Relaxed structures: Rb2AgBr3Cl

The amount of Se in Rb2AgBr3Cl was varied, by putting it in place of one Cl atom in cells of 56 and 28 atoms. In each cell the atoms and the lattice relaxed.

Rb2AgBr3Cl (Amm2), relaxed in PBEsol (our DFT code):
{"group": "Amm2", "cell": {"a": 4.433, "b": 10.353, "c": 10.747}, "sites": [["Ag", "2b", 0.5, 0, 0.7483], ["Br", "2b", 0.5, 0, 0.5114], ["Br", "4e", 0.5, 0.2476, 0.7498], ["Cl", "2b", 0.5, 0, 0.9756], ["Rb", "4d", 0, 0.2389, 0.0005]]}

Rb2AgBr3Cl (Amm2), relaxed in BEEF-vdW (VASP):
{"group": "Amm2", "cell": {"a": 4.56, "b": 10.783, "c": 11.314}, "sites": [["Ag", "2b", 0.5, 0, 0.7483], ["Br", "2b", 0.5, 0, 0.5159], ["Br", "4e", 0.5, 0.2464, 0.7493], ["Cl", "2b", 0.5, 0, 0.9719], ["Rb", "4d", 0, 0.2379, 0.0006]]}

Rb2AgBr3Cl (Amm2), relaxed in HSE06 (our DFT code):
{"group": "Amm2", "cell": {"a": 4.52, "b": 10.628, "c": 11.041}, "sites": [["Ag", "2b", 0.5, 0, 0.7483], ["Br", "2b", 0.5, 0, 0.5155], ["Br", "4e", 0.5, 0.2437, 0.7495], ["Cl", "2b", 0.5, 0, 0.9722], ["Rb", "4d", 0, 0.2382, 0.0006]]}

Rb2AgBr3Cl (Amm2), relaxed in LDA (CP2K):
{"group": "Amm2", "cell": {"a": 4.328, "b": 10.083, "c": 10.515}, "sites": [["Ag", "2b", 0.5, 0, 0.7485], ["Br", "2b", 0.5, 0, 0.5067], ["Br", "4e", 0.5, 0.2461, 0.2499], ["Cl", "2b", 0.5, 0, 0.9799], ["Rb", "4d", 0, 0.2383, 0.0005]]}

Se substituting for Cl in Rb2AgBr3Cl (Amm2), 12.5% Se, relaxed in r2SCAN (our DFT code) (doubtful: the cells may differ in a second way, such as a distortion that only some of them made, so their differences needn't come from the stated change):
{"group": "Fmm2", "cell": {"a": 18.056, "b": 21.128, "c": 21.829}, "sites": [["Ag", "4a", 0, 0, 0.254], ["Ag", "4a", 0, 0, 0.7267], ["Ag", "8b", 0.25, 0.25, 0.4988], ["Ag", "8c", 0, 0.2456, 0.5076], ["Ag", "8d", 0.2473, 0, 0.2532], ["Br", "4a", 0, 0, 0.3725], ["Br", "4a", 0, 0, 0.8517], ["Br", "8b", 0.25, 0.25, 0.117], ["Br", "8c", 0, 0.1043, 0.5283], ["Br", "8c", 0, 0.1186, 0.7288], ["Br", "8c", 0, 0.122, 0.2531], ["Br", "8c", 0, 0.1246, 0.9988], ["Br", "8c", 0, 0.2478, 0.6225], ["Br", "8d", 0.2471, 0, 0.8712], ["Br", "16e", 0.2461, 0.1231, 0.2534], ["Br", "16e", 0.2478, 0.127, 0.9983], ["Cl", "4a", 0, 0, 0.1413], ["Cl", "8b", 0.25, 0.25, 0.3857], ["Cl", "8c", 0, 0.2336, 0.3979], ["Cl", "8d", 0.2445, 0, 0.1397], ["Rb", "16e", 0.1196, 0.1303, 0.874], ["Rb", "16e", 0.1203, 0.1201, 0.1228], ["Rb", "16e", 0.1279, 0.1272, 0.3767], ["Rb", "16e", 0.1414, 0.1237, 0.6282], ["Se", "4a", 0, 0, 0.5909]]}

Se substituting for Cl in Rb2AgBr3Cl (Amm2), 12.5% Se, relaxed in PBEsol (our DFT code) (doubtful: the cells may differ in a second way, such as a distortion that only some of them made, so their differences needn't come from the stated change):
{"group": "Fmm2", "cell": {"a": 18.085, "b": 20.774, "c": 21.328}, "sites": [["Ag", "4a", 0, 0, 0.2544], ["Ag", "4a", 0, 0, 0.7243], ["Ag", "8b", 0.25, 0.25, 0.4986], ["Ag", "8c", 0, 0.2439, 0.5077], ["Ag", "8d", 0.2467, 0, 0.2534], ["Br", "4a", 0, 0, 0.3743], ["Br", "4a", 0, 0, 0.8491], ["Br", "8b", 0.25, 0.25, 0.1182], ["Br", "8c", 0, 0.109, 0.5294], ["Br", "8c", 0, 0.1198, 0.727], ["Br", "8c", 0, 0.1228, 0.2536], ["Br", "8c", 0, 0.1269, 0.998], ["Br", "8c", 0, 0.2492, 0.6242], ["Br", "8d", 0.2461, 0, 0.8729], ["Br", "16e", 0.2455, 0.1263, 0.9977], ["Br", "16e", 0.2457, 0.1237, 0.2538], ["Cl", "4a", 0, 0, 0.1403], ["Cl", "8b", 0.25, 0.25, 0.3843], ["Cl", "8c", 0, 0.2323, 0.3968], ["Cl", "8d", 0.2423, 0, 0.1388], ["Rb", "16e", 0.1199, 0.1203, 0.1233], ["Rb", "16e", 0.12, 0.1308, 0.873], ["Rb", "16e", 0.128, 0.1262, 0.3778], ["Rb", "16e", 0.1424, 0.1223, 0.6274], ["Se", "4a", 0, 0, 0.5953]]}

Se substituting for Cl in Rb2AgBr3Cl (Amm2), 12.5% Se, relaxed in LDA (CP2K) (doubtful: the cells may differ in a second way, such as a distortion that only some of them made, so their differences needn't come from the stated change):
{"group": "Fmm2", "cell": {"a": 17.564, "b": 20.257, "c": 20.815}, "sites": [["Ag", "4a", 0, 0, 0.2549], ["Ag", "4a", 0, 0, 0.7279], ["Ag", "8b", 0.25, 0.25, 0.4996], ["Ag", "8c", 0, 0.2468, 0.5037], ["Ag", "8d", 0.2463, 0, 0.253], ["Br", "4a", 0, 0, 0.3774], ["Br", "4a", 0, 0, 0.8534], ["Br", "8b", 0.25, 0.25, 0.122], ["Br", "8c", 0, 0.1152, 0.5205], ["Br", "8c", 0, 0.1235, 0.7324], ["Br", "8c", 0, 0.1239, 0.9986], ["Br", "8c", 0, 0.126, 0.2545], ["Br", "8c", 0, 0.2496, 0.6242], ["Br", "8d", 0.2458, 0, 0.875], ["Br", "16e", 0.2436, 0.1235, 0.9986], ["Br", "16e", 0.2452, 0.1267, 0.2535], ["Cl", "4a", 0, 0, 0.1383], ["Cl", "8b", 0.25, 0.25, 0.3829], ["Cl", "8c", 0, 0.2397, 0.3896], ["Cl", "8d", 0.2427, 0, 0.1361], ["Rb", "16e", 0.1205, 0.1322, 0.8714], ["Rb", "16e", 0.1211, 0.12, 0.1253], ["Rb", "16e", 0.1265, 0.127, 0.3801], ["Rb", "16e", 0.1392, 0.121, 0.626], ["Se", "4a", 0, 0, 0.6002]]}

Se substituting for Cl in Rb2AgBr3Cl (Amm2), 25% Se, relaxed in r2SCAN (our DFT code):
{"group": "Imm2", "cell": {"a": 10.552, "b": 17.976, "c": 10.941}, "sites": [["Ag", "2a", 0, 0, 0.7448], ["Ag", "2b", 0, 0.5, 0.7533], ["Ag", "4d", 0, 0.2527, 0.7494], ["Br", "2a", 0, 0, 0.5074], ["Br", "2b", 0, 0.5, 0.5175], ["Br", "4c", 0.2362, 0.5, 0.7593], ["Br", "4c", 0.2494, 0, 0.7404], ["Br", "4d", 0, 0.255, 0.5138], ["Br", "8e", 0.2462, 0.2532, 0.7496], ["Cl", "2a", 0, 0, 0.9715], ["Cl", "4d", 0, 0.2462, 0.9748], ["Rb", "8e", 0.2396, 0.1235, 0.9951], ["Rb", "8e", 0.2449, 0.37, 0.004], ["Se", "2b", 0, 0.5, 0.9794]]}

Se substituting for Cl in Rb2AgBr3Cl (Amm2), 25% Se, relaxed in PBEsol (our DFT code):
{"group": "Imm2", "cell": {"a": 10.327, "b": 18.039, "c": 10.67}, "sites": [["Ag", "2a", 0, 0, 0.2574], ["Ag", "2b", 0, 0.5, 0.2407], ["Ag", "4d", 0, 0.2522, 0.2515], ["Br", "2a", 0, 0, 0.497], ["Br", "2b", 0, 0.5, 0.4803], ["Br", "4c", 0.2398, 0.5, 0.2345], ["Br", "4c", 0.2466, 0.5, 0.7658], ["Br", "4d", 0, 0.2552, 0.4903], ["Br", "8e", 0.2485, 0.2529, 0.251], ["Cl", "2a", 0, 0, 0.0299], ["Cl", "4d", 0, 0.2451, 0.0232], ["Rb", "8e", 0.2406, 0.1229, 0.0053], ["Rb", "8e", 0.2442, 0.369, 0.9967], ["Se", "2b", 0, 0.5, 0.0081]]}

Se substituting for Cl in Rb2AgBr3Cl (Amm2), 25% Se, relaxed in BEEF-vdW (VASP):
{"group": "Imm2", "cell": {"a": 10.787, "b": 18.488, "c": 11.237}, "sites": [["Ag", "2a", 0, 0, 0.2564], ["Ag", "2b", 0, 0.5, 0.2452], ["Ag", "4d", 0, 0.2527, 0.2509], ["Br", "2a", 0, 0, 0.4928], ["Br", "2b", 0, 0.5, 0.4795], ["Br", "4c", 0.236, 0.5, 0.2372], ["Br", "4c", 0.2478, 0.5, 0.7622], ["Br", "4d", 0, 0.2553, 0.4856], ["Br", "8e", 0.247, 0.2536, 0.2511], ["Cl", "2a", 0, 0, 0.03], ["Cl", "4d", 0, 0.2458, 0.0265], ["Rb", "8e", 0.2391, 0.1233, 0.0057], ["Rb", "8e", 0.2456, 0.3689, 0.9953], ["Se", "2b", 0, 0.5, 0.0192]]}

Se substituting for Cl in Rb2AgBr3Cl (Amm2), 25% Se, relaxed in HSE06 (our DFT code):
{"group": "Imm2", "cell": {"a": 10.652, "b": 18.242, "c": 11.076}, "sites": [["Ag", "2a", 0, 0, 0.2539], ["Ag", "2b", 0, 0.5, 0.2485], ["Ag", "4d", 0, 0.2519, 0.2507], ["Br", "2a", 0, 0, 0.4881], ["Br", "2b", 0, 0.5, 0.4817], ["Br", "4c", 0.232, 0.5, 0.2412], ["Br", "4c", 0.2464, 0, 0.2578], ["Br", "4d", 0, 0.2538, 0.4827], ["Br", "8e", 0.2432, 0.253, 0.2506], ["Cl", "2a", 0, 0, 0.0294], ["Cl", "4d", 0, 0.2455, 0.0285], ["Rb", "8e", 0.2401, 0.1234, 0.0054], ["Rb", "8e", 0.2433, 0.3713, 0.9958], ["Se", "2b", 0, 0.5, 0.0257]]}

Se substituting for Cl in Rb2AgBr3Cl (Amm2), 25% Se, relaxed in LDA (CP2K):
{"group": "Imm2", "cell": {"a": 10.079, "b": 17.616, "c": 10.43}, "sites": [["Ag", "2a", 0, 0, 0.255], ["Ag", "2b", 0, 0.5, 0.2415], ["Ag", "4d", 0, 0.2525, 0.2511], ["Br", "2a", 0, 0, 0.4997], ["Br", "2b", 0, 0.5, 0.4861], ["Br", "4c", 0.2407, 0.5, 0.765], ["Br", "4c", 0.2466, 0.5, 0.2371], ["Br", "4d", 0, 0.2557, 0.4949], ["Br", "8e", 0.2457, 0.2476, 0.7512], ["Cl", "2a", 0, 0, 0.0236], ["Cl", "4d", 0, 0.246, 0.0187], ["Rb", "8e", 0.2397, 0.1227, 0.0043], ["Rb", "8e", 0.245, 0.3691, 0.9979], ["Se", "2b", 0, 0.5, 0.0028]]}
